Relaxed structures: CuAlSnSe4

Biaxial strain was applied to CuAlSnSe4 in the (001) plane. Positive strain is tensile. The atoms and the rest of the lattice relaxed, so that the only stress is the imposed one.

CuAlSnSe4 (I-4), relaxed in LDA (VASP):
{"group": "I-4", "cell": {"a": 5.457, "c": 11.061}, "sites": [["Al", "2b", 0, 0, 0.5], ["Cu", "2a", 0, 0, 0], ["Se", "8g", 0.2185, 0.7217, 0.1255], ["Sn", "2d", 0, 0.5, 0.75]]}

CuAlSnSe4 (I-4), relaxed in LAK (VASP):
{"group": "I-4", "cell": {"a": 5.711, "c": 11.309}, "sites": [["Al", "2b", 0, 0, 0.5], ["Cu", "2a", 0, 0, 0], ["Se", "8g", 0.2294, 0.2609, 0.3775], ["Sn", "2d", 0, 0.5, 0.75]]}

CuAlSnSe4 (I-4), -2% biaxial strain in the (001) plane, relaxed in HSE06 (our DFT code):
{"group": "I-4", "cell": {"a": 5.547, "c": 11.315}, "sites": [["Al", "2b", 0, 0, 0.5], ["Cu", "2a", 0, 0, 0], ["Se", "8g", 0.2261, 0.267, 0.3753], ["Sn", "2d", 0, 0.5, 0.75]]}

CuAlSnSe4 (I-4), -2% biaxial strain in the (001) plane, relaxed in PBEsol (our DFT code):
{"group": "I-4", "cell": {"a": 5.407, "c": 11.371}, "sites": [["Al", "2b", 0, 0, 0.5], ["Cu", "2a", 0, 0, 0], ["Se", "8g", 0.2175, 0.7201, 0.1253], ["Sn", "2d", 0, 0.5, 0.75]]}

CuAlSnSe4 (I-4), -2% biaxial strain in the (001) plane, relaxed in r2SCAN (our DFT code):
{"group": "I-4", "cell": {"a": 5.497, "c": 11.404}, "sites": [["Al", "2b", 0, 0, 0.5], ["Cu", "2a", 0, 0, 0], ["Se", "8g", 0.2258, 0.272, 0.3763], ["Sn", "2d", 0, 0.5, 0.75]]}

CuAlSnSe4 (I-4), -2% biaxial strain in the (001) plane, relaxed in LDA (VASP):
{"group": "I-4", "cell": {"a": 5.348, "c": 11.284}, "sites": [["Al", "2b", 0, 0, 0.5], ["Cu", "2a", 0, 0, 0], ["Se", "8g", 0.2145, 0.7183, 0.126], ["Sn", "2d", 0, 0.5, 0.75]]}

CuAlSnSe4 (I-4), -2% biaxial strain in the (001) plane, relaxed in LAK (VASP):
{"group": "I-4", "cell": {"a": 5.597, "c": 11.524}, "sites": [["Al", "2b", 0, 0, 0.5], ["Cu", "2a", 0, 0, 0], ["Se", "8g", 0.2267, 0.265, 0.377], ["Sn", "2d", 0, 0.5, 0.75]]}

CuAlSnSe4 (I-4), -1% biaxial strain in the (001) plane, relaxed in HSE06 (our DFT code):
{"group": "I-4", "cell": {"a": 5.604, "c": 11.21}, "sites": [["Al", "2b", 0, 0, 0.5], ["Cu", "2a", 0, 0, 0], ["Se", "8g", 0.2277, 0.2647, 0.3756], ["Sn", "2d", 0, 0.5, 0.75]]}

CuAlSnSe4 (I-4), -1% biaxial strain in the (001) plane, relaxed in PBEsol (our DFT code):
{"group": "I-4", "cell": {"a": 5.462, "c": 11.26}, "sites": [["Al", "2b", 0, 0, 0.5], ["Cu", "2a", 0, 0, 0], ["Se", "8g", 0.2196, 0.7218, 0.1251], ["Sn", "2d", 0, 0.5, 0.75]]}

CuAlSnSe4 (I-4), -1% biaxial strain in the (001) plane, relaxed in r2SCAN (our DFT code):
{"group": "I-4", "cell": {"a": 5.553, "c": 11.295}, "sites": [["Al", "2b", 0, 0, 0.5], ["Cu", "2a", 0, 0, 0], ["Se", "8g", 0.2272, 0.27, 0.3766], ["Sn", "2d", 0, 0.5, 0.75]]}

CuAlSnSe4 (I-4), -1% biaxial strain in the (001) plane, relaxed in LDA (VASP):
{"group": "I-4", "cell": {"a": 5.403, "c": 11.172}, "sites": [["Al", "2b", 0, 0, 0.5], ["Cu", "2a", 0, 0, 0], ["Se", "8g", 0.2164, 0.72, 0.1257], ["Sn", "2d", 0, 0.5, 0.75]]}

CuAlSnSe4 (I-4), -1% biaxial strain in the (001) plane, relaxed in LAK (VASP):
{"group": "I-4", "cell": {"a": 5.654, "c": 11.423}, "sites": [["Al", "2b", 0, 0, 0.5], ["Cu", "2a", 0, 0, 0], ["Se", "8g", 0.2281, 0.2629, 0.3772], ["Sn", "2d", 0, 0.5, 0.75]]}

CuAlSnSe4 (I-4), +1% biaxial strain in the (001) plane, relaxed in HSE06 (our DFT code):
{"group": "I-4", "cell": {"a": 5.717, "c": 11.001}, "sites": [["Al", "2b", 0, 0, 0.5], ["Cu", "2a", 0, 0, 0], ["Se", "8g", 0.2307, 0.2601, 0.3763], ["Sn", "2d", 0, 0.5, 0.75]]}

CuAlSnSe4 (I-4), +1% biaxial strain in the (001) plane, relaxed in PBEsol (our DFT code):
{"group": "I-4", "cell": {"a": 5.573, "c": 11.041}, "sites": [["Al", "2b", 0, 0, 0.5], ["Cu", "2a", 0, 0, 0], ["Se", "8g", 0.2239, 0.7252, 0.1245], ["Sn", "2d", 0, 0.5, 0.75]]}

CuAlSnSe4 (I-4), +1% biaxial strain in the (001) plane, relaxed in r2SCAN (our DFT code):
{"group": "I-4", "cell": {"a": 5.665, "c": 11.074}, "sites": [["Al", "2b", 0, 0, 0.5], ["Cu", "2a", 0, 0, 0], ["Se", "8g", 0.2302, 0.2658, 0.3772], ["Sn", "2d", 0, 0.5, 0.75]]}

CuAlSnSe4 (I-4), +1% biaxial strain in the (001) plane, relaxed in LDA (VASP):
{"group": "I-4", "cell": {"a": 5.512, "c": 10.948}, "sites": [["Al", "2b", 0, 0, 0.5], ["Cu", "2a", 0, 0, 0], ["Se", "8g", 0.2206, 0.7234, 0.1252], ["Sn", "2d", 0, 0.5, 0.75]]}

CuAlSnSe4 (I-4), +1% biaxial strain in the (001) plane, relaxed in LAK (VASP):
{"group": "I-4", "cell": {"a": 5.768, "c": 11.193}, "sites": [["Al", "2b", 0, 0, 0.5], ["Cu", "2a", 0, 0, 0], ["Se", "8g", 0.2307, 0.2588, 0.3777], ["Sn", "2d", 0, 0.5, 0.75]]}

CuAlSnSe4 (I-4), +2% biaxial strain in the (001) plane, relaxed in HSE06 (our DFT code):
{"group": "I-4", "cell": {"a": 5.774, "c": 10.894}, "sites": [["Al", "2b", 0, 0, 0.5], ["Cu", "2a", 0, 0, 0], ["Se", "8g", 0.2322, 0.2578, 0.3766], ["Sn", "2d", 0, 0.5, 0.75]]}

CuAlSnSe4 (I-4), +2% biaxial strain in the (001) plane, relaxed in PBEsol (our DFT code):
{"group": "I-4", "cell": {"a": 5.628, "c": 10.93}, "sites": [["Al", "2b", 0, 0, 0.5], ["Cu", "2a", 0, 0, 0], ["Se", "8g", 0.2261, 0.7269, 0.1241], ["Sn", "2d", 0, 0.5, 0.75]]}

CuAlSnSe4 (I-4), +2% biaxial strain in the (001) plane, relaxed in r2SCAN (our DFT code):
{"group": "I-4", "cell": {"a": 5.722, "c": 10.961}, "sites": [["Al", "2b", 0, 0, 0.5], ["Cu", "2a", 0, 0, 0], ["Se", "8g", 0.2316, 0.2637, 0.3775], ["Sn", "2d", 0, 0.5, 0.75]]}

CuAlSnSe4 (I-4), +2% biaxial strain in the (001) plane, relaxed in LDA (VASP):
{"group": "I-4", "cell": {"a": 5.567, "c": 10.834}, "sites": [["Al", "2b", 0, 0, 0.5], ["Cu", "2a", 0, 0, 0], ["Se", "8g", 0.2227, 0.7252, 0.1249], ["Sn", "2d", 0, 0.5, 0.75]]}

CuAlSnSe4 (I-4), +2% biaxial strain in the (001) plane, relaxed in LAK (VASP):
{"group": "I-4", "cell": {"a": 5.825, "c": 11.084}, "sites": [["Al", "2b", 0, 0, 0.5], ["Cu", "2a", 0, 0, 0], ["Se", "8g", 0.2321, 0.2566, 0.378], ["Sn", "2d", 0, 0.5, 0.75]]}

CuAlSnSe4 (I-4), +2% biaxial strain in the (001) plane, other dimensions held, relaxed in HSE06 (our DFT code):
{"group": "I-4", "cell": {"a": 5.774, "c": 11.107}, "sites": [["Al", "2b", 0, 0, 0.5], ["Cu", "2a", 0, 0, 0], ["Se", "8g", 0.2339, 0.2557, 0.3777], ["Sn", "2d", 0, 0.5, 0.75]]}

CuAlSnSe4 (I-4), +2% biaxial strain in the (001) plane, other dimensions held, relaxed in PBEsol (our DFT code):
{"group": "I-4", "cell": {"a": 5.628, "c": 11.151}, "sites": [["Al", "2b", 0, 0, 0.5], ["Cu", "2a", 0, 0, 0], ["Se", "8g", 0.2281, 0.729, 0.1229], ["Sn", "2d", 0, 0.5, 0.75]]}

CuAlSnSe4 (I-4), +2% biaxial strain in the (001) plane, other dimensions held, relaxed in r2SCAN (our DFT code):
{"group": "I-4", "cell": {"a": 5.722, "c": 11.184}, "sites": [["Al", "2b", 0, 0, 0.5], ["Cu", "2a", 0, 0, 0], ["Se", "8g", 0.2335, 0.2618, 0.3786], ["Sn", "2d", 0, 0.5, 0.75]]}

CuAlSnSe4 (I-4), +2% biaxial strain in the (001) plane, other dimensions held, relaxed in LDA (VASP):
{"group": "I-4", "cell": {"a": 5.567, "c": 11.061}, "sites": [["Al", "2b", 0, 0, 0.5], ["Cu", "2a", 0, 0, 0], ["Se", "8g", 0.2247, 0.7273, 0.1236], ["Sn", "2d", 0, 0.5, 0.75]]}

CuAlSnSe4 (I-4), +2% biaxial strain in the (001) plane, other dimensions held, relaxed in LAK (VASP):
{"group": "I-4", "cell": {"a": 5.825, "c": 11.31}, "sites": [["Al", "2b", 0, 0, 0.5], ["Cu", "2a", 0, 0, 0], ["Se", "8g", 0.2336, 0.2548, 0.379], ["Sn", "2d", 0, 0.5, 0.75]]}
